Monoclinic CoVAsO6 from first principles

CoVAsO6 was derived from NiVBiO6 (Cc; itself made from MnV2O6 by substitution) by replacing Bi by As, then replacing Ni by Co.

Structure relaxed by PBEsol in a DFT program. Also run on that structure: the hybrid HSE06. Relaxed separately: the machine-learned potential SevenNet-l3i5.

Computing times, on virtual CPUs of a shared Intel Xeon (Granite Rapids) server
Method | k-points | One run
PBEsol | 4×4×5 | 83 s on 8 CPUs
r2SCAN+rVV10 | 4×4×5 | 6.5 min on 4 CPUs
HSE06 | 2×2×3 | 11 min on 2 CPUs
SevenNet-l3i5 | n/a | 1.2 s on 1 CPU
One run is the wall time to compute the 18-atom cell from scratch, at fixed geometry with those k-points, plus any analysis of its bands, orbitals and charges, which differs between methods.

Bulk CoVAsO6 was computed with parallel spins. At its relaxed geometry under PBEsol, one antiparallel start ends within 15 meV per magnetic atom, so the true order is left open.

Band gap (eV): PBEsol gives 0.19, HSE06 gives 2.78
Formation energy (eV/atom): PBEsol gives −1.529
Spin moment per atom (μB): PBEsol gives 0.33, HSE06 gives 0.33
Volume per atom (Å³): PBEsol gives 12.80, SevenNet-l3i5 gives 13.77

The PBEsol gap is so narrow that the bands may be crossed or inverted.

At 0 K, SevenNet-l3i5 finds no imaginary vibration at the zone centre.

The crystal is monoclinic (Cc). Its primitive cell in POSCAR format:
CoVAsO6
1.0
5.0002 -4.454 0.0946
5.0002 4.454 0.0946
-1.9746 0 5.136
O V Co As
12 2 2 2
Direct
0.9664 0.8146 0.8583
0.918 0.3791 0.7143
0.8146 0.9664 0.3583
0.6314 0.6399 0.9555
0.6208 0.0806 0.7587
0.6399 0.6314 0.4555
0.3402 0.3812 0.5668
0.3791 0.918 0.2143
0.3812 0.3402 0.0668
0.1884 0.0348 0.635
0.0806 0.6208 0.2587
0.0348 0.1884 0.135
0.3867 0.197 0.7551
0.197 0.3867 0.2551
0.9094 0.0888 0.7488
0.0888 0.9094 0.2488
0.8076 0.6151 0.7575
0.6151 0.8076 0.2575